Relaxed structures: VIr

The amount of Ga in VIr was varied, by putting it in place of one Ir atom in cells of 32, 16 and 8 atoms. In each cell the atoms and the lattice relaxed.

VIr (P4/mmm), relaxed in LDA (VASP):
{"group": "P4/mmm", "cell": {"a": 2.709, "c": 3.616}, "sites": [["Ir", "1d", 0.5, 0.5, 0.5], ["V", "1a", 0, 0, 0]]}

Ga substituting for Ir in VIr (P4/mmm), 6.25% Ga, relaxed in r2SCAN (our DFT code):
{"group": "I4/mmm", "cell": {"a": 7.717, "c": 14.68}, "sites": [["Ga", "2b", 0, 0, 0.5], ["Ir", "2a", 0, 0, 0], ["Ir", "4c", 0, 0.5, 0], ["Ir", "4d", 0, 0.5, 0.25], ["Ir", "4e", 0, 0, 0.2621], ["Ir", "8f", 0.25, 0.25, 0.25], ["Ir", "8h", 0.2477, 0.2477, 0.5], ["V", "16n", 0, 0.241, 0.1263], ["V", "16n", 0, 0.2617, 0.3739]]}

Ga substituting for Ir in VIr (P4/mmm), 6.25% Ga, relaxed in PBEsol (our DFT code):
{"group": "I4/mmm", "cell": {"a": 7.661, "c": 14.672}, "sites": [["Ga", "2b", 0, 0, 0.5], ["Ir", "2a", 0, 0, 0], ["Ir", "4c", 0, 0.5, 0], ["Ir", "4d", 0, 0.5, 0.25], ["Ir", "4e", 0, 0, 0.2581], ["Ir", "8f", 0.25, 0.25, 0.25], ["Ir", "8h", 0.2479, 0.2479, 0.5], ["V", "16n", 0, 0.2436, 0.1259], ["V", "16n", 0, 0.2593, 0.3738]]}

Ga substituting for Ir in VIr (P4/mmm), 6.25% Ga, relaxed in r2SCAN+SOC (our DFT code):
{"group": "I4/mmm", "cell": {"a": 7.709, "c": 14.699}, "sites": [["Ga", "2b", 0, 0, 0.5], ["Ir", "2a", 0, 0, 0], ["Ir", "4c", 0, 0.5, 0], ["Ir", "4d", 0, 0.5, 0.25], ["Ir", "4e", 0, 0, 0.2627], ["Ir", "8f", 0.25, 0.25, 0.25], ["Ir", "8h", 0.2479, 0.2479, 0.5], ["V", "16n", 0, 0.2406, 0.1264], ["V", "16n", 0, 0.2621, 0.374]]}

Ga substituting for Ir in VIr (P4/mmm), 6.25% Ga, relaxed in HSE06 (our DFT code):
{"group": "I4/mmm", "cell": {"a": 7.702, "c": 14.58}, "sites": [["Ga", "2b", 0, 0, 0.5], ["Ir", "2a", 0, 0, 0], ["Ir", "4c", 0, 0.5, 0], ["Ir", "4d", 0, 0.5, 0.25], ["Ir", "4e", 0, 0, 0.2717], ["Ir", "8f", 0.25, 0.25, 0.25], ["Ir", "8h", 0.2474, 0.2474, 0.5], ["V", "16n", 0, 0.2338, 0.1268], ["V", "16n", 0, 0.2677, 0.3741]]}

Ga substituting for Ir in VIr (P4/mmm), 12.5% Ga, relaxed in r2SCAN (our DFT code):
{"group": "I4/mmm", "cell": {"a": 7.657, "c": 7.438}, "sites": [["Ga", "2a", 0, 0, 0], ["Ir", "2b", 0, 0, 0.5], ["Ir", "4c", 0, 0.5, 0], ["Ir", "8h", 0.247, 0.247, 0], ["V", "16n", 0, 0.2528, 0.2533]]}

Ga substituting for Ir in VIr (P4/mmm), 12.5% Ga, relaxed in PBEsol (our DFT code):
{"group": "I4/mmm", "cell": {"a": 7.615, "c": 7.412}, "sites": [["Ga", "2a", 0, 0, 0], ["Ir", "2b", 0, 0, 0.5], ["Ir", "4c", 0, 0.5, 0], ["Ir", "8h", 0.2473, 0.2473, 0], ["V", "16n", 0, 0.2528, 0.2531]]}

Ga substituting for Ir in VIr (P4/mmm), 12.5% Ga, relaxed in r2SCAN+SOC (our DFT code):
{"group": "I4/mmm", "cell": {"a": 7.652, "c": 7.443}, "sites": [["Ga", "2a", 0, 0, 0], ["Ir", "2b", 0, 0, 0.5], ["Ir", "4c", 0, 0.5, 0], ["Ir", "8h", 0.2472, 0.2472, 0], ["V", "16n", 0, 0.2527, 0.2532]]}

Ga substituting for Ir in VIr (P4/mmm), 12.5% Ga, relaxed in HSE06 (our DFT code):
{"group": "I4/mmm", "cell": {"a": 7.609, "c": 7.431}, "sites": [["Ga", "2a", 0, 0, 0], ["Ir", "2b", 0, 0, 0.5], ["Ir", "4c", 0, 0.5, 0], ["Ir", "8h", 0.2469, 0.2469, 0], ["V", "16n", 0, 0.2533, 0.2544]]}

Ga substituting for Ir in VIr (P4/mmm), 25% Ga, relaxed in r2SCAN (our DFT code):
{"group": "I4/mmm", "cell": {"a": 5.38, "c": 7.538}, "sites": [["Ga", "2b", 0, 0, 0.5], ["Ir", "2a", 0, 0, 0], ["Ir", "4c", 0, 0.5, 0], ["V", "8f", 0.25, 0.25, 0.25]]}

Ga substituting for Ir in VIr (P4/mmm), 25% Ga, relaxed in PBEsol (our DFT code):
{"group": "I4/mmm", "cell": {"a": 5.352, "c": 7.506}, "sites": [["Ga", "2b", 0, 0, 0.5], ["Ir", "2a", 0, 0, 0], ["Ir", "4c", 0, 0.5, 0], ["V", "8f", 0.25, 0.25, 0.25]]}

Ga substituting for Ir in VIr (P4/mmm), 25% Ga, relaxed in LDA (VASP):
{"group": "I4/mmm", "cell": {"a": 5.324, "c": 7.458}, "sites": [["Ga", "2b", 0, 0, 0.5], ["Ir", "2a", 0, 0, 0], ["Ir", "4c", 0, 0.5, 0], ["V", "8f", 0.25, 0.25, 0.25]]}

Ga substituting for Ir in VIr (P4/mmm), 25% Ga, relaxed in r2SCAN+SOC (our DFT code):
{"group": "I4/mmm", "cell": {"a": 5.379, "c": 7.539}, "sites": [["Ga", "2b", 0, 0, 0.5], ["Ir", "2a", 0, 0, 0], ["Ir", "4c", 0, 0.5, 0], ["V", "8f", 0.25, 0.25, 0.25]]}

Ga substituting for Ir in VIr (P4/mmm), 25% Ga, relaxed in HSE06 (our DFT code):
{"group": "I4/mmm", "cell": {"a": 5.349, "c": 7.54}, "sites": [["Ga", "2b", 0, 0, 0.5], ["Ir", "2a", 0, 0, 0], ["Ir", "4c", 0, 0.5, 0], ["V", "8f", 0.25, 0.25, 0.25]]}
